Relaxed structures: In2NCl

Sheets with different numbers of (010) layers were taken from layered In2NCl, stacked as in the bulk. Indices refer to the conventional cell of the ordered crystal (Pmn21). Each sheet stands free in vacuum, and its atoms and in-plane lattice relaxed.

In2NCl (Pmn21), relaxed in PBE+D3(BJ) (GPAW):
{"group": "Pmn2_1", "cell": {"a": 3.621, "b": 4.958, "c": 10.697}, "sites": [["Cl", "2a", 0, 0.6133, 0.3514], ["In", "2a", 0, 0.7765, 0.8654], ["In", "2a", 0, 0.9908, 0.1056], ["N", "2a", 0, 0.8725, 0.6776]]}

A sheet of In2NCl (Pmn21), 1 layer, relaxed in PBE+D3(BJ) (GPAW):
8
Lattice="10.9966 0 0 0 3.6071 0 0 0 18.8959" pbc="T T F"
Cl 1.743 1.804 6.606
In 1.507 0 8.427
N 3.381 0 9.315
In 9.863 0 9.303
In 4.365 1.804 9.593
N 8.88 1.804 9.581
In 7.006 1.804 10.469
Cl 7.242 0 12.29

A sheet of In2NCl (Pmn21), 2 layers, relaxed in PBE+D3(BJ) (GPAW):
16
Lattice="10.7623 0 0 0 3.6122 0 0 0 24.4381" pbc="T T F"
Cl 1.529 1.806 6.627
In 1.481 0 8.448
N 3.442 0 9.129
In 9.736 0 9.628
In 4.247 1.806 9.715
N 8.782 1.806 10.04
In 6.842 1.806 10.732
Cl 1.61 1.806 11.796
Cl 6.991 0 12.642
In 1.461 0 13.706
N 3.401 0 14.398
In 9.628 0 14.723
In 4.355 1.806 14.81
N 8.823 1.806 15.309
In 6.862 1.806 15.99
Cl 6.91 0 17.811
